Relaxed structures: InGa5As5Sb

In InGa5As5Sb, every As atom was replaced by N or P. Each began in the structure of InGa5As5Sb, and the atoms and the lattice relaxed within its symmetry.

InGa5As5Sb (P3m1), relaxed in PBEsol (our DFT code):
{"group": "P3m1", "cell": {"a": 4.093, "c": 20.306}, "sites": [["As", "1a", 0, 0, 0.2901], ["As", "1a", 0, 0, 0.6291], ["As", "1c", "2/3", "1/3", 0.1297], ["As", "1c", "2/3", "1/3", 0.4494], ["As", "1c", "2/3", "1/3", 0.7895], ["Ga", "1a", 0, 0, 0.1686], ["Ga", "1a", 0, 0, 0.828], ["Ga", "1c", "2/3", "1/3", 0.0092], ["Ga", "1c", "2/3", "1/3", 0.3287], ["Ga", "1c", "2/3", "1/3", 0.6677], ["In", "1a", 0, 0, 0.4993], ["Sb", "1a", 0, 0, 0.9586]]}

InGa5As5Sb (P3m1), relaxed in LDA (GPAW):
{"group": "P3m1", "cell": {"a": 4.063, "c": 20.161}, "sites": [["As", "1a", 0, 0, 0.2902], ["As", "1a", 0, 0, 0.6287], ["As", "1c", "2/3", "1/3", 0.1294], ["As", "1c", "2/3", "1/3", 0.4502], ["As", "1c", "2/3", "1/3", 0.7895], ["Ga", "1a", 0, 0, 0.1685], ["Ga", "1a", 0, 0, 0.8284], ["Ga", "1c", "2/3", "1/3", 0.0084], ["Ga", "1c", "2/3", "1/3", 0.3291], ["Ga", "1c", "2/3", "1/3", 0.6676], ["In", "1a", 0, 0, 0.4994], ["Sb", "1a", 0, 0, 0.9585]]}

InGa5As5Sb (P3m1), relaxed in vdW-DF3-opt1 (Quantum ESPRESSO):
{"group": "P3m1", "cell": {"a": 4.107, "c": 20.392}, "sites": [["As", "1a", 0, 0, 0.2899], ["As", "1a", 0, 0, 0.6292], ["As", "1c", "2/3", "1/3", 0.1295], ["As", "1c", "2/3", "1/3", 0.4494], ["As", "1c", "2/3", "1/3", 0.7896], ["Ga", "1a", 0, 0, 0.1685], ["Ga", "1a", 0, 0, 0.8283], ["Ga", "1c", "2/3", "1/3", 0.009], ["Ga", "1c", "2/3", "1/3", 0.3287], ["Ga", "1c", "2/3", "1/3", 0.6678], ["In", "1a", 0, 0, 0.4994], ["Sb", "1a", 0, 0, 0.9586]]}

InGa5As5Sb (P3m1), relaxed in r2SCAN+SOC (our DFT code):
{"group": "P3m1", "cell": {"a": 4.101, "c": 20.367}, "sites": [["As", "1a", 0, 0, 0.2899], ["As", "1a", 0, 0, 0.6291], ["As", "1c", "2/3", "1/3", 0.1294], ["As", "1c", "2/3", "1/3", 0.4493], ["As", "1c", "2/3", "1/3", 0.7895], ["Ga", "1a", 0, 0, 0.1686], ["Ga", "1a", 0, 0, 0.8283], ["Ga", "1c", "2/3", "1/3", 0.009], ["Ga", "1c", "2/3", "1/3", 0.3288], ["Ga", "1c", "2/3", "1/3", 0.6679], ["In", "1a", 0, 0, 0.4992], ["Sb", "1a", 0, 0, 0.9589]]}

InGa5As5Sb (P3m1), relaxed in HISS (our DFT code):
{"group": "P3m1", "cell": {"a": 4.079, "c": 20.224}, "sites": [["As", "1a", 0, 0, 0.29], ["As", "1a", 0, 0, 0.629], ["As", "1c", "2/3", "1/3", 0.1293], ["As", "1c", "2/3", "1/3", 0.4497], ["As", "1c", "2/3", "1/3", 0.7896], ["Ga", "1a", 0, 0, 0.1684], ["Ga", "1a", 0, 0, 0.8287], ["Ga", "1c", "2/3", "1/3", 0.0083], ["Ga", "1c", "2/3", "1/3", 0.3289], ["Ga", "1c", "2/3", "1/3", 0.668], ["In", "1a", 0, 0, 0.4992], ["Sb", "1a", 0, 0, 0.959]]}

InGa5As5Sb (P3m1), relaxed in HSE06 (our DFT code):
{"group": "P3m1", "cell": {"a": 4.11, "c": 20.364}, "sites": [["As", "1a", 0, 0, 0.29], ["As", "1a", 0, 0, 0.629], ["As", "1c", "2/3", "1/3", 0.1293], ["As", "1c", "2/3", "1/3", 0.4497], ["As", "1c", "2/3", "1/3", 0.7897], ["Ga", "1a", 0, 0, 0.1683], ["Ga", "1a", 0, 0, 0.8286], ["Ga", "1c", "2/3", "1/3", 0.0083], ["Ga", "1c", "2/3", "1/3", 0.3289], ["Ga", "1c", "2/3", "1/3", 0.6679], ["In", "1a", 0, 0, 0.4992], ["Sb", "1a", 0, 0, 0.959]]}

InGa5N5Sb (P3m1), relaxed in PBEsol (our DFT code):
{"group": "P3m1", "cell": {"a": 3.229, "c": 19.321}, "sites": [["Ga", "1a", 0, 0, 0.2143], ["Ga", "1a", 0, 0, 0.7732], ["Ga", "1c", "2/3", "1/3", 0.0789], ["Ga", "1c", "2/3", "1/3", 0.3475], ["Ga", "1c", "2/3", "1/3", 0.6384], ["In", "1a", 0, 0, 0.4937], ["N", "1a", 0, 0, 0.3151], ["N", "1a", 0, 0, 0.6058], ["N", "1c", "2/3", "1/3", 0.182], ["N", "1c", "2/3", "1/3", 0.4468], ["N", "1c", "2/3", "1/3", 0.7391], ["Sb", "1a", 0, 0, 0.9132]]}

InGa5N5Sb (P3m1), relaxed in vdW-DF3-opt1 (Quantum ESPRESSO):
{"group": "P3m1", "cell": {"a": 3.239, "c": 19.455}, "sites": [["Ga", "1a", 0, 0, 0.2156], ["Ga", "1a", 0, 0, 0.7721], ["Ga", "1c", "2/3", "1/3", 0.0802], ["Ga", "1c", "2/3", "1/3", 0.3483], ["Ga", "1c", "2/3", "1/3", 0.6377], ["In", "1a", 0, 0, 0.4937], ["N", "1a", 0, 0, 0.3159], ["N", "1a", 0, 0, 0.6051], ["N", "1c", "2/3", "1/3", 0.1832], ["N", "1c", "2/3", "1/3", 0.4473], ["N", "1c", "2/3", "1/3", 0.738], ["Sb", "1a", 0, 0, 0.9109]]}

InGa5N5Sb (P3m1), relaxed in HISS (our DFT code):
{"group": "P3m1", "cell": {"a": 3.211, "c": 19.621}, "sites": [["Ga", "1a", 0, 0, 0.2209], ["Ga", "1a", 0, 0, 0.7658], ["Ga", "1c", "2/3", "1/3", 0.0886], ["Ga", "1c", "2/3", "1/3", 0.351], ["Ga", "1c", "2/3", "1/3", 0.6344], ["In", "1a", 0, 0, 0.493], ["N", "1a", 0, 0, 0.3192], ["N", "1a", 0, 0, 0.6023], ["N", "1c", "2/3", "1/3", 0.1891], ["N", "1c", "2/3", "1/3", 0.4482], ["N", "1c", "2/3", "1/3", 0.7328], ["Sb", "1a", 0, 0, 0.9027]]}

InGa5N5Sb (P3m1), relaxed in HSE06 (our DFT code):
{"group": "P3m1", "cell": {"a": 3.233, "c": 19.491}, "sites": [["Ga", "1a", 0, 0, 0.2173], ["Ga", "1a", 0, 0, 0.7699], ["Ga", "1c", "2/3", "1/3", 0.083], ["Ga", "1c", "2/3", "1/3", 0.3491], ["Ga", "1c", "2/3", "1/3", 0.6366], ["In", "1a", 0, 0, 0.4932], ["N", "1a", 0, 0, 0.3169], ["N", "1a", 0, 0, 0.6042], ["N", "1c", "2/3", "1/3", 0.1851], ["N", "1c", "2/3", "1/3", 0.4476], ["N", "1c", "2/3", "1/3", 0.7364], ["Sb", "1a", 0, 0, 0.9088]]}

InGa5N5Sb (P3m1), relaxed in LDA (CP2K):
{"group": "P3m1", "cell": {"a": 3.215, "c": 19.271}, "sites": [["Ga", "1a", 0, 0, 0.2146], ["Ga", "1a", 0, 0, 0.773], ["Ga", "1c", "2/3", "1/3", 0.0793], ["Ga", "1c", "2/3", "1/3", 0.3477], ["Ga", "1c", "2/3", "1/3", 0.6383], ["In", "1a", 0, 0, 0.494], ["N", "1a", 0, 0, 0.3152], ["N", "1a", 0, 0, 0.6057], ["N", "1c", "2/3", "1/3", 0.1823], ["N", "1c", "2/3", "1/3", 0.4469], ["N", "1c", "2/3", "1/3", 0.7389], ["Sb", "1a", 0, 0, 0.9119]]}

InGa5P5Sb (P3m1), relaxed in r2SCAN (our DFT code):
{"group": "P3m1", "cell": {"a": 3.974, "c": 19.737}, "sites": [["Ga", "1a", 0, 0, 0.1707], ["Ga", "1a", 0, 0, 0.8245], ["Ga", "1c", "2/3", "1/3", 0.0133], ["Ga", "1c", "2/3", "1/3", 0.3293], ["Ga", "1c", "2/3", "1/3", 0.6661], ["In", "1a", 0, 0, 0.4984], ["P", "1a", 0, 0, 0.2912], ["P", "1a", 0, 0, 0.628], ["P", "1c", "2/3", "1/3", 0.1325], ["P", "1c", "2/3", "1/3", 0.4489], ["P", "1c", "2/3", "1/3", 0.7867], ["Sb", "1a", 0, 0, 0.9584]]}

InGa5P5Sb (P3m1), relaxed in PBEsol (our DFT code):
{"group": "P3m1", "cell": {"a": 3.963, "c": 19.657}, "sites": [["Ga", "1a", 0, 0, 0.1711], ["Ga", "1a", 0, 0, 0.8232], ["Ga", "1c", "2/3", "1/3", 0.0142], ["Ga", "1c", "2/3", "1/3", 0.3292], ["Ga", "1c", "2/3", "1/3", 0.6655], ["In", "1a", 0, 0, 0.4984], ["P", "1a", 0, 0, 0.2917], ["P", "1a", 0, 0, 0.628], ["P", "1c", "2/3", "1/3", 0.1333], ["P", "1c", "2/3", "1/3", 0.4491], ["P", "1c", "2/3", "1/3", 0.7865], ["Sb", "1a", 0, 0, 0.9577]]}

InGa5P5Sb (P3m1), relaxed in LDA (GPAW):
{"group": "P3m1", "cell": {"a": 3.947, "c": 19.557}, "sites": [["Ga", "1a", 0, 0, 0.1711], ["Ga", "1a", 0, 0, 0.8237], ["Ga", "1c", "2/3", "1/3", 0.0132], ["Ga", "1c", "2/3", "1/3", 0.3297], ["Ga", "1c", "2/3", "1/3", 0.6653], ["In", "1a", 0, 0, 0.4984], ["P", "1a", 0, 0, 0.292], ["P", "1a", 0, 0, 0.6274], ["P", "1c", "2/3", "1/3", 0.133], ["P", "1c", "2/3", "1/3", 0.4502], ["P", "1c", "2/3", "1/3", 0.7867], ["Sb", "1a", 0, 0, 0.9575]]}

InGa5P5Sb (P3m1), relaxed in vdW-DF3-opt1 (Quantum ESPRESSO):
{"group": "P3m1", "cell": {"a": 3.971, "c": 19.741}, "sites": [["Ga", "1a", 0, 0, 0.1712], ["Ga", "1a", 0, 0, 0.8235], ["Ga", "1c", "2/3", "1/3", 0.0142], ["Ga", "1c", "2/3", "1/3", 0.3293], ["Ga", "1c", "2/3", "1/3", 0.6656], ["In", "1a", 0, 0, 0.4985], ["P", "1a", 0, 0, 0.2915], ["P", "1a", 0, 0, 0.6279], ["P", "1c", "2/3", "1/3", 0.1331], ["P", "1c", "2/3", "1/3", 0.449], ["P", "1c", "2/3", "1/3", 0.7866], ["Sb", "1a", 0, 0, 0.9577]]}

InGa5P5Sb (P3m1), relaxed in r2SCAN+SOC (our DFT code):
{"group": "P3m1", "cell": {"a": 3.974, "c": 19.733}, "sites": [["Ga", "1a", 0, 0, 0.1709], ["Ga", "1a", 0, 0, 0.8241], ["Ga", "1c", "2/3", "1/3", 0.0136], ["Ga", "1c", "2/3", "1/3", 0.3293], ["Ga", "1c", "2/3", "1/3", 0.6659], ["In", "1a", 0, 0, 0.4984], ["P", "1a", 0, 0, 0.2913], ["P", "1a", 0, 0, 0.628], ["P", "1c", "2/3", "1/3", 0.1327], ["P", "1c", "2/3", "1/3", 0.449], ["P", "1c", "2/3", "1/3", 0.7867], ["Sb", "1a", 0, 0, 0.9582]]}

InGa5P5Sb (P3m1), relaxed in HISS (our DFT code):
{"group": "P3m1", "cell": {"a": 3.954, "c": 19.629}, "sites": [["Ga", "1a", 0, 0, 0.1707], ["Ga", "1a", 0, 0, 0.8246], ["Ga", "1c", "2/3", "1/3", 0.013], ["Ga", "1c", "2/3", "1/3", 0.3295], ["Ga", "1c", "2/3", "1/3", 0.6659], ["In", "1a", 0, 0, 0.4983], ["P", "1a", 0, 0, 0.2914], ["P", "1a", 0, 0, 0.6277], ["P", "1c", "2/3", "1/3", 0.1325], ["P", "1c", "2/3", "1/3", 0.4494], ["P", "1c", "2/3", "1/3", 0.7867], ["Sb", "1a", 0, 0, 0.9584]]}

InGa5P5Sb (P3m1), relaxed in HSE06 (our DFT code):
{"group": "P3m1", "cell": {"a": 3.981, "c": 19.75}, "sites": [["Ga", "1a", 0, 0, 0.1707], ["Ga", "1a", 0, 0, 0.8245], ["Ga", "1c", "2/3", "1/3", 0.0131], ["Ga", "1c", "2/3", "1/3", 0.3295], ["Ga", "1c", "2/3", "1/3", 0.6659], ["In", "1a", 0, 0, 0.4983], ["P", "1a", 0, 0, 0.2914], ["P", "1a", 0, 0, 0.6277], ["P", "1c", "2/3", "1/3", 0.1326], ["P", "1c", "2/3", "1/3", 0.4494], ["P", "1c", "2/3", "1/3", 0.7866], ["Sb", "1a", 0, 0, 0.9584]]}

InGa5P5Sb (P3m1), held on the lattice of InGa5As5Sb, relaxed in r2SCAN (our DFT code):
{"group": "P3m1", "cell": {"a": 4.101, "c": 20.365}, "sites": [["Ga", "1a", 0, 0, 0.1713], ["Ga", "1a", 0, 0, 0.8242], ["Ga", "1c", "2/3", "1/3", 0.0135], ["Ga", "1c", "2/3", "1/3", 0.3299], ["Ga", "1c", "2/3", "1/3", 0.6656], ["In", "1a", 0, 0, 0.4972], ["P", "1a", 0, 0, 0.2913], ["P", "1a", 0, 0, 0.6272], ["P", "1c", "2/3", "1/3", 0.1325], ["P", "1c", "2/3", "1/3", 0.4493], ["P", "1c", "2/3", "1/3", 0.7862], ["Sb", "1a", 0, 0, 0.9596]]}

InGa5P5Sb (P3m1), held on the lattice of InGa5As5Sb, relaxed in PBEsol (our DFT code):
{"group": "P3m1", "cell": {"a": 4.093, "c": 20.306}, "sites": [["Ga", "1a", 0, 0, 0.1717], ["Ga", "1a", 0, 0, 0.8233], ["Ga", "1c", "2/3", "1/3", 0.0143], ["Ga", "1c", "2/3", "1/3", 0.3299], ["Ga", "1c", "2/3", "1/3", 0.665], ["In", "1a", 0, 0, 0.4972], ["P", "1a", 0, 0, 0.2918], ["P", "1a", 0, 0, 0.627], ["P", "1c", "2/3", "1/3", 0.1332], ["P", "1c", "2/3", "1/3", 0.4495], ["P", "1c", "2/3", "1/3", 0.7859], ["Sb", "1a", 0, 0, 0.9592]]}

InGa5P5Sb (P3m1), held on the lattice of InGa5As5Sb, relaxed in vdW-DF3-opt1 (Quantum ESPRESSO):
{"group": "P3m1", "cell": {"a": 4.107, "c": 20.392}, "sites": [["Ga", "1a", 0, 0, 0.1717], ["Ga", "1a", 0, 0, 0.8236], ["Ga", "1c", "2/3", "1/3", 0.0142], ["Ga", "1c", "2/3", "1/3", 0.3298], ["Ga", "1c", "2/3", "1/3", 0.665], ["In", "1a", 0, 0, 0.4972], ["P", "1a", 0, 0, 0.2917], ["P", "1a", 0, 0, 0.627], ["P", "1c", "2/3", "1/3", 0.1331], ["P", "1c", "2/3", "1/3", 0.4494], ["P", "1c", "2/3", "1/3", 0.786], ["Sb", "1a", 0, 0, 0.9593]]}

InGa5P5Sb (P3m1), held on the lattice of InGa5As5Sb, relaxed in r2SCAN+SOC (our DFT code):
{"group": "P3m1", "cell": {"a": 4.101, "c": 20.367}, "sites": [["Ga", "1a", 0, 0, 0.1713], ["Ga", "1a", 0, 0, 0.8242], ["Ga", "1c", "2/3", "1/3", 0.0135], ["Ga", "1c", "2/3", "1/3", 0.3299], ["Ga", "1c", "2/3", "1/3", 0.6656], ["In", "1a", 0, 0, 0.4973], ["P", "1a", 0, 0, 0.2914], ["P", "1a", 0, 0, 0.6272], ["P", "1c", "2/3", "1/3", 0.1325], ["P", "1c", "2/3", "1/3", 0.4494], ["P", "1c", "2/3", "1/3", 0.7862], ["Sb", "1a", 0, 0, 0.9596]]}

InGa5P5Sb (P3m1), held on the lattice of InGa5As5Sb, relaxed in HISS (our DFT code):
{"group": "P3m1", "cell": {"a": 4.079, "c": 20.221}, "sites": [["Ga", "1a", 0, 0, 0.1709], ["Ga", "1a", 0, 0, 0.8248], ["Ga", "1c", "2/3", "1/3", 0.0126], ["Ga", "1c", "2/3", "1/3", 0.33], ["Ga", "1c", "2/3", "1/3", 0.6658], ["In", "1a", 0, 0, 0.4973], ["P", "1a", 0, 0, 0.2914], ["P", "1a", 0, 0, 0.6271], ["P", "1c", "2/3", "1/3", 0.1322], ["P", "1c", "2/3", "1/3", 0.4498], ["P", "1c", "2/3", "1/3", 0.7864], ["Sb", "1a", 0, 0, 0.9597]]}

InGa5P5Sb (P3m1), held on the lattice of InGa5As5Sb, relaxed in HSE06 (our DFT code):
{"group": "P3m1", "cell": {"a": 4.11, "c": 20.363}, "sites": [["Ga", "1a", 0, 0, 0.1711], ["Ga", "1a", 0, 0, 0.8245], ["Ga", "1c", "2/3", "1/3", 0.0129], ["Ga", "1c", "2/3", "1/3", 0.33], ["Ga", "1c", "2/3", "1/3", 0.6656], ["In", "1a", 0, 0, 0.4972], ["P", "1a", 0, 0, 0.2915], ["P", "1a", 0, 0, 0.627], ["P", "1c", "2/3", "1/3", 0.1325], ["P", "1c", "2/3", "1/3", 0.4498], ["P", "1c", "2/3", "1/3", 0.7862], ["Sb", "1a", 0, 0, 0.9596]]}

InGa5P5Sb (P3m1), held on the lattice of InGa5As5Sb, relaxed in LDA (CP2K):
{"group": "P3m1", "cell": {"a": 4.064, "c": 20.168}, "sites": [["Ga", "1a", 0, 0, 0.1714], ["Ga", "1a", 0, 0, 0.8237], ["Ga", "1c", "2/3", "1/3", 0.0139], ["Ga", "1c", "2/3", "1/3", 0.3298], ["Ga", "1c", "2/3", "1/3", 0.6651], ["In", "1a", 0, 0, 0.4974], ["P", "1a", 0, 0, 0.2916], ["P", "1a", 0, 0, 0.6272], ["P", "1c", "2/3", "1/3", 0.1329], ["P", "1c", "2/3", "1/3", 0.4495], ["P", "1c", "2/3", "1/3", 0.7862], ["Sb", "1a", 0, 0, 0.9593]]}
